Relaxed structures: InGa3As4

In InGa3As4, one In atom in 4 was replaced by Si or Pb. All runs used one cell of 32 atoms, in which the atoms and the lattice relaxed.

InGa3As4 (P3m1), relaxed in HSE06 (VASP):
{"group": "P3m1", "cell": {"a": 4.076, "c": 13.469}, "sites": [["As", "1b", "1/3", "2/3", 0.0596], ["As", "1b", "1/3", "2/3", 0.5746], ["As", "1c", "2/3", "1/3", 0.3028], ["As", "1c", "2/3", "1/3", 0.8163], ["Ga", "1b", "1/3", "2/3", 0.2432], ["Ga", "1b", "1/3", "2/3", 0.7569], ["Ga", "1c", "2/3", "1/3", 0.9998], ["In", "1c", "2/3", "1/3", 0.4987]]}

Si substituting for In in InGa3As4 (P3m1), 1 in 4, relaxed in r2SCAN (our DFT code):
{"group": "P3m1", "cell": {"a": 8.132, "c": 13.327}, "sites": [["As", "1a", 0, 0, 0.1825], ["As", "1a", 0, 0, 0.682], ["As", "1c", "2/3", "1/3", 0.4221], ["As", "1c", "2/3", "1/3", 0.9448], ["As", "3d", 0.0025, 0.5013, 0.1851], ["As", "3d", 0.1571, 0.3142, 0.4317], ["As", "3d", 0.1658, 0.3315, 0.9384], ["As", "3d", 0.5007, 0.0013, 0.6999], ["Ga", "1a", 0, 0, 0.998], ["Ga", "1c", "2/3", "1/3", 0.2384], ["Ga", "1c", "2/3", "1/3", 0.7608], ["Ga", "3d", 0.0022, 0.5011, 0.9989], ["Ga", "3d", 0.1648, 0.3296, 0.2439], ["Ga", "3d", 0.1662, 0.3324, 0.7532], ["In", "3d", 0.5024, 0.0047, 0.5044], ["Si", "1a", 0, 0, 0.4969]]}

Si substituting for In in InGa3As4 (P3m1), 1 in 4, relaxed in PBEsol (our DFT code):
{"group": "P3m1", "cell": {"a": 8.119, "c": 13.282}, "sites": [["As", "1a", 0, 0, 0.1827], ["As", "1a", 0, 0, 0.6822], ["As", "1c", "2/3", "1/3", 0.4212], ["As", "1c", "2/3", "1/3", 0.9457], ["As", "3d", 0.0032, 0.5016, 0.1852], ["As", "3d", 0.1574, 0.3148, 0.4321], ["As", "3d", 0.1657, 0.3313, 0.9383], ["As", "3d", 0.5009, 0.0017, 0.7001], ["Ga", "1a", 0, 0, 0.9979], ["Ga", "1c", "2/3", "1/3", 0.237], ["Ga", "1c", "2/3", "1/3", 0.7612], ["Ga", "3d", 0.0028, 0.5014, 0.9986], ["Ga", "3d", 0.1647, 0.3295, 0.2441], ["Ga", "3d", 0.1661, 0.3322, 0.7527], ["In", "3d", 0.5028, 0.0056, 0.5045], ["Si", "1a", 0, 0, 0.4973]]}

Si substituting for In in InGa3As4 (P3m1), 1 in 4, relaxed in HSE06 (VASP):
{"group": "P3m1", "cell": {"a": 8.125, "c": 13.368}, "sites": [["As", "1a", 0, 0, 0.1828], ["As", "1a", 0, 0, 0.6815], ["As", "1c", "2/3", "1/3", 0.4228], ["As", "1c", "2/3", "1/3", 0.9439], ["As", "3d", 0.0022, 0.5011, 0.1854], ["As", "3d", 0.1572, 0.3143, 0.432], ["As", "3d", 0.1658, 0.3316, 0.9381], ["As", "3d", 0.5007, 0.0015, 0.6988], ["Ga", "1a", 0, 0, 0.9985], ["Ga", "1c", "2/3", "1/3", 0.2394], ["Ga", "1c", "2/3", "1/3", 0.7601], ["Ga", "3d", 0.0019, 0.501, 0.9995], ["Ga", "3d", 0.1649, 0.3297, 0.2446], ["Ga", "3d", 0.1661, 0.3322, 0.7529], ["In", "3d", 0.5023, 0.0045, 0.5041], ["Si", "1a", 0, 0, 0.4975]]}

Pb substituting for In in InGa3As4 (P3m1), 1 in 4, relaxed in r2SCAN (our DFT code):
{"group": "P3m1", "cell": {"a": 8.181, "c": 13.532}, "sites": [["As", "1a", 0, 0, 0.1833], ["As", "1a", 0, 0, 0.7073], ["As", "1c", "2/3", "1/3", 0.4243], ["As", "1c", "2/3", "1/3", 0.9404], ["As", "3d", 0.0002, 0.5001, 0.6991], ["As", "3d", 0.1671, 0.3341, 0.9425], ["As", "3d", 0.1735, 0.347, 0.4205], ["As", "3d", 0.5009, 0.0019, 0.1819], ["Ga", "1a", 0, 0, 0.9997], ["Ga", "1c", "2/3", "1/3", 0.2416], ["Ga", "1c", "2/3", "1/3", 0.758], ["Ga", "3d", 0.1676, 0.3352, 0.2384], ["Ga", "3d", 0.1678, 0.3357, 0.76], ["Ga", "3d", 0.5006, 0.0012, 0.9995], ["In", "3d", 0.5014, 0.0028, 0.5037], ["Pb", "1a", 0, 0, 0.5004]]}

Pb substituting for In in InGa3As4 (P3m1), 1 in 4, relaxed in PBEsol (our DFT code):
{"group": "P3m1", "cell": {"a": 8.168, "c": 13.476}, "sites": [["As", "1a", 0, 0, 0.1837], ["As", "1a", 0, 0, 0.7056], ["As", "1c", "2/3", "1/3", 0.4239], ["As", "1c", "2/3", "1/3", 0.9409], ["As", "3d", 0.1669, 0.3337, 0.9425], ["As", "3d", 0.1743, 0.3486, 0.4211], ["As", "3d", 0.5, 0, 0.6997], ["As", "3d", 0.5008, 0.0016, 0.182], ["Ga", "1a", 0, 0, 0.9996], ["Ga", "1c", "2/3", "1/3", 0.2407], ["Ga", "1c", "2/3", "1/3", 0.7583], ["Ga", "3d", 0.1676, 0.3352, 0.2383], ["Ga", "3d", 0.1677, 0.3353, 0.7596], ["Ga", "3d", 0.5005, 0.001, 0.999], ["In", "3d", 0.5021, 0.0041, 0.5045], ["Pb", "1a", 0, 0, 0.4991]]}

Pb substituting for In in InGa3As4 (P3m1), 1 in 4, relaxed in HSE06 (VASP):
{"group": "P3m1", "cell": {"a": 8.16, "c": 13.55}, "sites": [["As", "1a", 0, 0, 0.1838], ["As", "1a", 0, 0, 0.7064], ["As", "1c", "2/3", "1/3", 0.4255], ["As", "1c", "2/3", "1/3", 0.9394], ["As", "3d", 0.0006, 0.5003, 0.6982], ["As", "3d", 0.1672, 0.3344, 0.942], ["As", "3d", 0.174, 0.3481, 0.4208], ["As", "3d", 0.501, 0.0021, 0.1822], ["Ga", "1a", 0, 0, 0.0002], ["Ga", "1c", "2/3", "1/3", 0.2429], ["Ga", "1c", "2/3", "1/3", 0.7568], ["Ga", "3d", 0.1674, 0.3347, 0.7598], ["Ga", "3d", 0.1681, 0.3362, 0.2395], ["Ga", "3d", 0.5006, 0.0012, 0], ["In", "3d", 0.5011, 0.0021, 0.5034], ["Pb", "1a", 0, 0, 0.4995]]}
